HfTaW2Si2 (Fmm2)

The starting structure is that of Ta2Si (I4/mcm), with 1/2 of the Ta replaced by W and 1/4 of the Ta replaced by Hf in one ordered arrangement.

Method
Our DFT code relaxed the cell in r2SCAN, with our DFT code's soft PAW datasets, plane waves to 500 eV, Gaussian smearing of 0.1 eV. A copy was also relaxed with the hybrid HSE06 (our DFT code).

Computing times, on virtual CPUs of a shared AMD EPYC server
Method | k-points | One run
r2SCAN (our DFT code) | 10×10×10 | 2.1 min on 1 CPU
LAK (VASP) | 10×10×10 | not given
HSE06 (our DFT code) | 8×8×8 | 1.9 min on 6 CPUs
One run is the wall time to compute the 6-atom cell from scratch, at fixed geometry with those k-points, plus any analysis of its bands, orbitals and charges, which differs between methods.

The plasma energy is the unscreened one, from the bands' slopes on the Fermi surface, which was sampled on a fine grid of its own, and not on the k-mesh. It is not the plasmon's energy, which is shifted by transitions between bands. Among metals that have been measured, Drude fits to optical data mostly come within 10% of such values for simple and noble metals. They are up to about 40% lower for transition metals and their compounds, and lower still for strongly correlated ones. The mean over directions is a root mean square. Spin-orbit coupling can matter with Hf, Ta and W: in tests on metals with 5d elements, it lowered the plasma energy by 5% typically and 17% at most. The resistivity is only the part that phonons cause in a perfect, ordered crystal, by the Boltzmann equation with harmonic phonons and no thermal expansion. In tests, half of 74 compounds measured 1.1 to 2 times r2SCAN's value, or 1.2 to 2.1 times PBEsol's, in part from their defects. A quarter measured more, carbides often several times as much, and a few about a third less than was computed. Spin-orbit coupling is left out, and can matter with Hf or Ta or W: in tests with Ta, W, Re, Ir and Pt, leaving it out put the resistivity 4 to 36% low. With a mean free path under about 3 nm a real metal's resistivity begins to saturate. That is left out, and may be why PBEsol puts titanium's and vanadium's about 25% high. Vanadium's is 60% high in r2SCAN, which makes its coupling too strong. The mean over directions is the inverse of the mean conductivity, and is near a polycrystal's value. HSE06 tends to make a metal's bands too wide and its moments too large, so a GGA is often nearer to measurement.

Properties
Method | Formation energy (eV/atom) | Volume per atom (Å³) | Resistivity from phonons at 300 K (mean over directions), in μΩ cm | Drude plasma energy (mean over directions), in eV
r2SCAN | −0.381 | 15.61 | 52.6 | 4.20
HSE06 | −0.382 | 15.59 | n/a | n/a

It has no band gap in r2SCAN, and the states at the Fermi level are mainly W d and Ta d. It has none in HSE06 either.

Stability
At 0 K, r2SCAN finds no imaginary vibration in a supercell of 162 atoms.

Structure
The crystal is orthorhombic (Fmm2). Its primitive cell in extended XYZ format, in Å:
6
Lattice="0 4.3624 4.2461 2.5286 0 4.2461 2.5286 4.3624 0" pbc="T T T"
Si 1.264 2.181 2.145
Si 3.793 6.544 6.391
Hf 2.529 4.362 1.352
Ta 2.529 4.362 7.064
W 2.529 5.764 4.263
W 2.529 2.961 4.263